V2ZrCo3 (P4/mmm)

This crystal was derived from Hf2ZrCo3 (P4/mmm) by replacing Hf by V.

VASP relaxed the cell in PBEsol, with PBE PAW potentials (V_sv, Co, Zr_sv), a 500 eV cutoff, Gaussian smearing of 0.1 eV. That geometry also served for the hybrid HSE06 (our DFT code). A copy was also relaxed with the machine-learned potential MACE-MPA-0.

Computing times, on virtual CPUs of a shared AMD EPYC server
Method | k-points | One run
PBEsol (VASP) | 12×12×4 | not given
r2SCAN (our DFT code) | 12×12×4 | 58 s on 2 CPUs
HSE06 (our DFT code) | 10×10×3 | 76 s on 6 CPUs
HSEsol (our DFT code) | 10×10×3 | 49 s on 6 CPUs
MACE-MPA-0 | n/a | under 1 s on 1 CPU
PBEsol+DMFT (w2dynamics) | 14×14×4 | not given
One run is the wall time to compute the 6-atom cell from scratch, at fixed geometry with those k-points, plus any analysis of its bands, orbitals and charges, which differs between methods. DMFT's k-points and times are for primitive cells, which can have fewer atoms, and one run covers its bands and all the iterations of its loop.

The anisotropy is the energy with the spins across an axis, as a mean over such directions, less that with them along it. Here that axis is the crystal's main axis of symmetry. It is the spin-orbit part alone, with no dipolar or shape energy, for a perfectly ordered crystal at 0 K, from the magnetic force theorem on a finer k-mesh than the one listed (in the first method, 23×23×7). In tests on 17 metals, PBEsol gave the measured sign for 16, but came within a factor of two for only 10. HSE06 tends to make a metal's bands too wide and its moments too large, so a GGA is often nearer to measurement. Bulk V2ZrCo3 was computed with parallel spins. At its relaxed geometry under PBEsol, the lower of two antiparallel starts ends within 15 meV per magnetic atom, so the true order is left open.

Tetragonal, P4/mmm (No. 123), with a = 2.866 Å, c = 9.337 Å
Co 1d (1/2, 1/2, 1/2), 2h (1/2, 1/2, 0.214)
Zr 1a (0, 0, 0)
V 2g (0, 0, 0.344)

At 0 K, PBEsol finds no imaginary vibration at the zone centre, though MACE-MPA-0 finds it unstable, with imaginary vibration in a supercell of 24 atoms (down to 80i cm⁻¹).

Formation energy (eV/atom): PBEsol gives −0.183, MACE-MPA-0 gives −0.133
Spin moment per atom (μB): PBEsol gives 0.24, HSE06 gives 0.82
Volume per atom (Å³): PBEsol gives 12.79, MACE-MPA-0 gives 13.28
Magnetocrystalline anisotropy (positive for an easy axis), in meV/atom: PBEsol gives −0.013

It has no band gap in PBEsol, and the states at the Fermi level are mainly Co d and V d. It has none in HSE06 or HSEsol either. Dynamical mean-field theory (PBEsol+DMFT in w2dynamics; U = 7.3 eV and J = 0.88 eV on Co d; U = 4.9 eV and J = 0.64 eV on V d) describes the paramagnet at 600 K. Such results depend on U and J. The paramagnet is a metal whose quasiparticles are damped, so its mass enhancement is rough. It has a mass enhancement of 1.8 and unscreened d moments of up to 0.7 μB.